Relaxed structures: ScSi

The amount of Bi in ScSi was varied, by putting it in place of one Sc atom in cells of 28, 16 and 8 atoms. In each cell the atoms and the lattice relaxed.

ScSi (Cmcm), relaxed in r2SCAN+SOC:
{"group": "Cmcm", "cell": {"a": 3.994, "b": 9.894, "c": 3.66}, "sites": [["Sc", "4c", 0, 0.139, 0.75], ["Si", "4c", 0, 0.4193, 0.75]]}

Bi substituting for Sc in ScSi (Cmcm), 7.14% Bi, relaxed in r2SCAN:
28
Lattice="6.0453 4.9892 -3.6817 6.0453 -4.9892 -3.6817 -8.0599 0 -3.6807" pbc="T T T"
Sc 4.058 -1.414 -8.317
Sc -0.004 -1.328 -8.26
Si 2.076 0.71 -8.331
Si 6.044 0.877 -8.224
Sc -2.031 -3.593 -6.454
Si 2.071 -0.851 -6.453
Si 10.092 -0.858 -6.466
Si 6.037 -0.839 -6.472
Sc 2.032 -3.593 -6.431
Si -2.07 -0.851 -6.431
Sc 4.032 1.363 -6.431
Sc 8.072 1.358 -6.422
Bi 0 1.759 -6.442
Si 0 4.461 -6.442
Si -6.043 0.877 -4.66
Si 4.03 -4.231 -4.602
Sc -4.057 -1.414 -4.567
Sc 4.03 -1.443 -4.602
Sc 0.004 -1.328 -4.625
Si -2.075 0.71 -4.553
Si 2.071 0.718 -4.559
Si 5.99 0.718 -4.645
Sc 1.998 3.583 -4.598
Sc 6.063 3.583 -4.606
Sc -0.012 1.358 -2.782
Sc 4.029 1.363 -2.773
Si -2.032 -0.858 -2.738
Si 2.024 -0.839 -2.732

Bi substituting for Sc in ScSi (Cmcm), 7.14% Bi, relaxed in PBEsol:
28
Lattice="5.9774 4.9477 -3.657 5.9774 -4.9477 -3.657 -7.9691 0 -3.6558" pbc="T T T"
Sc 4.008 -1.401 -8.263
Si 2.064 0.724 -8.281
Sc -0.005 -1.311 -8.198
Si 5.975 0.877 -8.172
Sc -1.998 -3.563 -6.417
Sc 1.999 -3.563 -6.381
Si -2.055 -0.851 -6.387
Si 2.057 -0.851 -6.411
Si 9.972 -0.851 -6.424
Si 5.97 -0.838 -6.431
Sc 7.979 1.35 -6.382
Sc 3.983 1.358 -6.397
Bi 0.001 1.661 -6.399
Si 0.001 4.396 -6.399
Si 3.985 -4.183 -4.571
Sc 3.985 -1.425 -4.571
Sc 0.006 -1.311 -4.599
Si 5.91 0.729 -4.617
Si -5.974 0.877 -4.626
Sc 1.976 3.553 -4.569
Sc 5.994 3.553 -4.573
Sc -4.007 -1.401 -4.535
Si -2.063 0.724 -4.517
Si 2.06 0.729 -4.525
Sc -0.009 1.35 -2.76
Si -2.002 -0.851 -2.718
Si 2 -0.838 -2.711
Sc 3.987 1.358 -2.745

Bi substituting for Sc in ScSi (Cmcm), 7.14% Bi, relaxed in r2SCAN+SOC:
28
Lattice="6.0452 4.9942 -3.6824 6.0452 -4.9942 -3.6824 -8.0596 0 -3.6813" pbc="T T T"
Sc 4.061 -1.419 -8.321
Sc -0.003 -1.332 -8.265
Si 2.074 0.702 -8.332
Si 6.044 0.882 -8.221
Sc -2.035 -3.595 -6.453
Si 2.069 -0.851 -6.455
Si 10.095 -0.863 -6.468
Si 6.035 -0.842 -6.473
Sc 2.036 -3.595 -6.434
Si -2.068 -0.851 -6.432
Sc 4.033 1.361 -6.429
Sc 8.074 1.357 -6.422
Bi 0.001 1.806 -6.443
Si 0.001 4.489 -6.443
Si -6.043 0.882 -4.666
Si 4.03 -4.238 -4.603
Sc -4.06 -1.419 -4.566
Sc 4.03 -1.449 -4.603
Sc 0.004 -1.332 -4.622
Si -2.073 0.702 -4.555
Si 2.068 0.711 -4.56
Si 5.993 0.711 -4.645
Sc 1.996 3.585 -4.597
Sc 6.065 3.585 -4.608
Sc -0.013 1.357 -2.783
Sc 4.028 1.361 -2.777
Si -2.035 -0.863 -2.738
Si 2.026 -0.842 -2.732

Bi substituting for Sc in ScSi (Cmcm), 7.14% Bi, relaxed in HSE06:
28
Lattice="6.0377 4.982 -3.6677 6.0377 -4.982 -3.6677 -8.0496 0 -3.6665" pbc="T T T"
Sc 4.052 -1.412 -8.285
Si 2.069 0.715 -8.301
Sc -0.003 -1.325 -8.229
Si 6.035 0.882 -8.192
Sc -2.026 -3.588 -6.429
Sc 2.027 -3.588 -6.406
Si 10.081 -0.864 -6.442
Si -2.065 -0.849 -6.406
Si 2.066 -0.849 -6.429
Si 6.029 -0.843 -6.447
Sc 4.025 1.364 -6.405
Sc 8.062 1.359 -6.399
Bi 0.001 1.74 -6.418
Si 0.001 4.441 -6.418
Si 4.025 -4.217 -4.584
Sc 4.025 -1.44 -4.584
Sc 0.004 -1.325 -4.606
Si 5.985 0.723 -4.628
Si -6.033 0.882 -4.643
Sc 1.995 3.576 -4.579
Sc 6.055 3.576 -4.59
Sc -4.051 -1.412 -4.55
Si -2.068 0.715 -4.534
Si 2.065 0.723 -4.54
Sc -0.011 1.359 -2.77
Sc 4.026 1.364 -2.763
Si -2.03 -0.864 -2.727
Si 2.022 -0.843 -2.721

Bi substituting for Sc in ScSi (Cmcm), 12.5% Bi, relaxed in r2SCAN:
16
Lattice="2.0322 5.0148 -3.6922 2.0322 -5.0148 -3.6922 -8.1359 0 -0.0038" pbc="T T T"
Si 2.031 -0.892 -6.462
Si -2.037 -0.581 -6.464
Si 1.964 0.696 -4.658
Sc -2.035 3.667 -4.664
Sc -0.008 -1.454 -4.645
Sc -4.071 -1.347 -4.572
Si -1.963 0.81 -4.602
Sc 2.038 3.561 -4.587
Sc -2.012 -3.641 -2.802
Si -6.161 -0.886 -2.765
Si -1.977 -0.886 -2.779
Sc -0.001 1.35 -2.77
Bi -4.069 1.737 -2.772
Sc -6.127 -3.641 -2.741
Si -1.967 0.696 -0.881
Si -6.175 0.81 -0.941

Bi substituting for Sc in ScSi (Cmcm), 12.5% Bi, relaxed in PBEsol:
16
Lattice="2.0069 4.9748 -3.672 2.0069 -4.9748 -3.672 -8.0283 0 -0.0003" pbc="T T T"
Si 2.007 -0.883 -6.426
Si -2.007 -0.602 -6.426
Sc -0.006 -1.439 -4.622
Si 1.928 0.709 -4.636
Si -1.923 0.816 -4.583
Sc 2.012 3.536 -4.558
Sc -2.007 3.643 -4.64
Sc -4.014 -1.332 -4.54
Sc -1.99 -3.606 -2.795
Si -1.94 -0.88 -2.763
Sc 0 1.348 -2.754
Bi -4.014 1.65 -2.754
Sc -6.038 -3.606 -2.713
Si -6.088 -0.88 -2.745
Si -1.928 0.709 -0.873
Si -6.106 0.816 -0.926

Bi substituting for Sc in ScSi (Cmcm), 12.5% Bi, relaxed in r2SCAN+SOC:
16
Lattice="2.0323 5.0218 -3.6925 2.0323 -5.0218 -3.6925 -8.1393 0 -0.0054" pbc="T T T"
Si 2.03 -0.902 -6.463
Si -2.039 -0.561 -6.466
Si 1.966 0.686 -4.661
Sc -2.038 3.669 -4.664
Sc -0.012 -1.462 -4.647
Sc -4.073 -1.352 -4.575
Si -1.967 0.809 -4.597
Sc 2.04 3.559 -4.586
Sc -2.01 -3.649 -2.8
Si -6.162 -0.888 -2.768
Si -1.981 -0.888 -2.778
Sc -0.002 1.346 -2.77
Bi -4.072 1.786 -2.773
Sc -6.133 -3.649 -2.746
Si -1.969 0.686 -0.88
Si -6.176 0.809 -0.949

Bi substituting for Sc in ScSi (Cmcm), 12.5% Bi, relaxed in HSE06:
16
Lattice="2.0304 5.0053 -3.6778 2.0304 -5.0053 -3.6778 -8.1266 0 -0.0027" pbc="T T T"
Si 2.029 -0.897 -6.437
Si -2.034 -0.593 -6.438
Sc -0.006 -1.45 -4.627
Sc -4.066 -1.343 -4.552
Si 1.967 0.702 -4.642
Si -1.963 0.815 -4.585
Sc 2.035 3.555 -4.569
Sc -2.032 3.662 -4.646
Sc -2.013 -3.63 -2.788
Si -6.153 -0.886 -2.753
Si -1.975 -0.886 -2.768
Sc -0.001 1.35 -2.759
Bi -4.064 1.714 -2.76
Sc -6.115 -3.63 -2.732
Si -1.969 0.702 -0.876
Si -6.165 0.815 -0.935

Bi substituting for Sc in ScSi (Cmcm), 25% Bi, relaxed in r2SCAN:
8
Lattice="-2.0284 -5.1889 0 -4.0857 0.0114 -3.7118 4.0857 -0.0114 -3.7118" pbc="T T T"
Sc -1.979 -3.82 -6.496
Si -4.096 -4.503 -4.762
Sc 0.016 -1.52 -4.634
Si -0.01 -4.514 -4.518
Bi -2.149 -3.234 -2.784
Si 2.057 -1.041 -2.784
Si -1.97 -0.604 -2.784
Sc 0.016 -1.52 -0.934

Bi substituting for Sc in ScSi (Cmcm), 25% Bi, relaxed in PBEsol:
8
Lattice="-2.0097 -5.1114 0 -4.0516 0.0127 -3.6853 4.0516 -0.0127 -3.6853" pbc="T T T"
Sc -1.952 -3.759 -6.449
Si -4.066 -4.396 -4.737
Sc 0.024 -1.471 -4.588
Si -0.015 -4.409 -4.476
Bi -2.144 -3.284 -2.764
Si 2.069 -1.032 -2.764
Si -1.978 -0.622 -2.764
Sc 0.024 -1.471 -0.94

Bi substituting for Sc in ScSi (Cmcm), 25% Bi, relaxed in r2SCAN+SOC:
8
Lattice="-2.0254 -5.2182 0 -4.0726 0.0087 -3.7193 4.0727 -0.0087 -3.7193" pbc="T T T"
Sc -1.974 -3.85 -6.509
Si -4.086 -4.546 -4.777
Sc 0.012 -1.539 -4.648
Si -0.014 -4.555 -4.522
Bi -2.147 -3.205 -2.789
Si 2.039 -1.054 -2.789
Si -1.944 -0.584 -2.789
Sc 0.012 -1.539 -0.931

Bi substituting for Sc in ScSi (Cmcm), 25% Bi, relaxed in HSE06:
8
Lattice="-2.0331 -5.1596 0 -4.0915 0.01 -3.6964 4.0915 -0.01 -3.6964" pbc="T T T"
Sc -1.979 -3.796 -6.469
Si -4.104 -4.462 -4.744
Sc 0.017 -1.504 -4.611
Si -0.012 -4.472 -4.497
Bi -2.158 -3.247 -2.772
Si 2.06 -1.038 -2.772
Si -1.973 -0.614 -2.772
Sc 0.017 -1.504 -0.933
